Relaxed structures: Si3C2Ge

The amount of N in Si3C2Ge was varied, by putting it in place of one C atom in cells of 30 and 12 atoms. In each cell the atoms and the lattice relaxed.

N substituting for C in Si3C2Ge (Imm2), 10% N, relaxed in PBEsol (VASP):
30
Lattice="4.6512 5.2181 2.3933 4.6608 -5.2173 2.3712 6.2299 -0.017 -4.8095" pbc="T T T"
Si 8.056 -0.02 -3.139
Si 4.78 -0.155 -2.886
C 7.779 -1.868 -2.461
C 7.741 1.82 -2.481
Si 6.217 -2.067 -1.398
Si 12.436 -1.977 -1.378
Si 9.319 -1.898 -1.371
Si 9.304 1.931 -1.399
Si 12.432 1.939 -1.355
Si 6.187 2.026 -1.401
Ge 3.332 -0.006 -0.435
Ge 5.961 -0.01 -0.193
C 6.259 -3.417 -0.051
Ge 9.216 0.026 -0.09
C 9.331 3.186 -0.069
C 6.218 3.391 -0.061
N 9.33 -3.051 -0.012
Ge 0.109 -0.01 0.029
Ge 12.598 -0.02 -0.026
Si 4.679 -3.264 1.048
Si 7.819 -3.109 0.98
Si 7.784 3.091 0.977
Si 4.667 3.253 1.05
Si 7.589 0.004 1.582
Si 10.886 -0.008 1.562
Si 4.321 -0.001 1.762
C 4.644 -1.836 2.348
C 7.755 -1.786 2.336
C 4.646 1.823 2.342
C 7.751 1.783 2.358

N substituting for C in Si3C2Ge (Imm2), 25% N, relaxed in PBEsol (VASP):
12
Lattice="3.0269 -0.0538 -4.7225 3.0285 0.0055 4.7229 -1.4776 -5.4519 -2.3916" pbc="T T T"
Si 1.522 -3.455 -3.695
Ge 1.661 -5.452 -2.402
C 1.573 -2.122 -2.406
Si 0.001 -2.159 -1.417
Si 3.057 -2.026 -1.278
C -0.018 -3.548 -0.131
N 3.057 -3.199 0.052
Si 1.519 -3.302 0.961
Si 1.291 -0.006 1.633
Si 4.7 -0.233 1.911
C 1.487 -1.923 2.262
Ge 3.04 -0.005 4.36
